Relaxed structures: Mo3SSe3Te2

Sheets with different numbers of layers were taken from layered Mo3SSe3Te2, stacked as in the bulk. Each sheet stands free in vacuum, and its atoms and in-plane lattice relaxed.

A sheet of Mo3SSe3Te2 (Cm), 1 layer, relaxed in PBE+D3(BJ) (VASP):
9
Lattice="8.7848 -0.0055 0 -0.6317 3.2765 0 0 0 16.6599" pbc="T T F"
Te 3.761 0.725 6.488
Se 0.593 1.813 6.617
Se 6.308 2.915 6.669
Mo 1.795 0.346 8.316
Mo 7.556 1.457 8.327
Mo 4.447 2.556 8.352
S 0.603 1.815 9.819
Se 6.338 2.921 10.008
Te 3.718 0.717 10.203

A sheet of Mo3SSe3Te2 (Cm), 2 layers, relaxed in PBE+D3(BJ) (VASP):
18
Lattice="8.7943 -0.0031 0 -0.6315 3.2754 0 0 0 23.2328" pbc="T T F"
Te 3.763 0.726 6.457
Se 0.601 1.814 6.606
Se 6.335 2.92 6.644
Mo 1.801 0.347 8.302
Mo 7.571 1.46 8.312
Mo 4.468 2.56 8.309
S 0.607 1.816 9.811
Se 6.343 2.921 9.99
Te 3.752 0.723 10.148
Te 2.271 2.136 13.101
Se 7.926 3.227 13.214
Se 5.484 1.057 13.257
Mo 3.619 0.698 14.941
Mo 0.314 1.759 14.927
Mo 6.095 2.874 14.917
S 7.916 3.225 16.426
Se 5.506 1.062 16.597
Te 2.256 2.134 16.793
